Relaxed structures: In2SeS

In In2SeS, every In atom was replaced by Al or Ga. Each began in the structure of In2SeS, and the atoms and the lattice relaxed within its symmetry.

In2SeS (P-6m2), relaxed in PBE+D3(BJ) (Quantum ESPRESSO):
{"group": "P-6m2", "cell": {"a": 3.959, "c": 16.303}, "sites": [["In", "2g", 0, 0, 0.0855], ["In", "2i", "2/3", "1/3", 0.4141], ["S", "2g", 0, 0, 0.3442], ["Se", "2h", "1/3", "2/3", 0.1669]]}
